Relaxed structures: MnFePtNi

Hydrostatic pressure was applied to MnFePtNi. The atoms and the lattice relaxed at each pressure.

MnFePtNi (Cmmm), at 1.5 GPa, spin-polarized, relaxed in LDA (VASP):
{"group": "Cmmm", "cell": {"a": 7.141, "b": 10.045, "c": 2.563}, "sites": [["Fe", "4i", 0, 0.3838, 0], ["Mn", "4i", 0, 0.1047, 0], ["Ni", "4h", 0.2452, 0.5, 0.5], ["Pt", "4f", 0.25, 0.25, 0.5]]}

MnFePtNi (Cmmm), at 3 GPa, spin-polarized, relaxed in LDA (VASP):
{"group": "Cmmm", "cell": {"a": 7.126, "b": 10.027, "c": 2.558}, "sites": [["Fe", "4i", 0, 0.3838, 0], ["Mn", "4i", 0, 0.1048, 0], ["Ni", "4h", 0.2452, 0.5, 0.5], ["Pt", "4f", 0.25, 0.25, 0.5]]}

MnFePtNi (Cmmm), at 4.5 GPa, spin-polarized, relaxed in LDA (VASP):
{"group": "Cmmm", "cell": {"a": 7.111, "b": 10.009, "c": 2.553}, "sites": [["Fe", "4i", 0, 0.3839, 0], ["Mn", "4i", 0, 0.105, 0], ["Ni", "4h", 0.2452, 0.5, 0.5], ["Pt", "4f", 0.25, 0.25, 0.5]]}
